Monoclinic CePd2In8 from first principles

CePd2In8 was modelled from CePd2Al8 (C2/m) by replacing Al by In.

VASP relaxed the cell in PBEsol, with PBE PAW potentials (Pd, In_d, Ce), a 500 eV cutoff, Gaussian smearing of 0.1 eV. That geometry also served for the hybrid HSE06 (our DFT code). A copy was also relaxed with the machine-learned potential PET-OMat-S and r2SCAN (our DFT code).

Computing times, on virtual CPUs of a shared AMD EPYC server
Method | k-points | One run
PBEsol (VASP) | 7×7×4 | not given
r2SCAN (our DFT code) | 7×7×4 | 75 s on 4 CPUs
HSE06 (our DFT code) | 7×7×4 | 16 min on 12 CPUs
HSE12s (our DFT code) | 7×7×4 | 22 min on 12 CPUs
PET-OMat-S | n/a | under 1 s on 1 CPU
One run is the wall time to compute the 11-atom cell from scratch, at fixed geometry with those k-points, plus any analysis of its bands, orbitals and charges, which differs between methods.

HSE06 tends to make a metal's bands too wide and its moments too large, so a GGA is often nearer to measurement. The density of states is a broadened average over interpolated bands, and can be 20% or more from the value at the Fermi level itself.

The crystal is monoclinic (C2/m). Its primitive cell in extended XYZ format, in Å:
11
Lattice="6.338 -2.4091 0.2633 6.338 2.4091 0.2633 -5.1894 0 7.9114" pbc="T T T"
In -1.244 0 3.265
In 8.73 0 5.173
In 1.936 0 3.065
In 5.551 0 5.373
In 3.927 0 0.895
In 3.56 0 7.543
In 0.991 0 5.982
In 6.496 0 2.456
Pd -1.73 0 6.14
Pd 9.217 0 2.298
Ce 0 0 0

At 0 K, PET-OMat-S finds no imaginary vibration in a supercell of 44 atoms.

Method | Formation energy (eV/atom) | Volume per atom (Å³) | Bulk modulus (GPa) | Density of states within 0.4 eV of E_F (states/eV per atom)
PBEsol | −0.316 | 22.56 | n/a | 1.43
HSE06 | n/a | n/a | n/a | 0.45
PET-OMat-S | −0.319 | 24.22 | 57 | n/a
r2SCAN | −0.379 | 23.18 | n/a | 1.14

It has no band gap in PBEsol, and the states at the Fermi level are mainly Ce f. It has none in HSE06 or HSE12s either.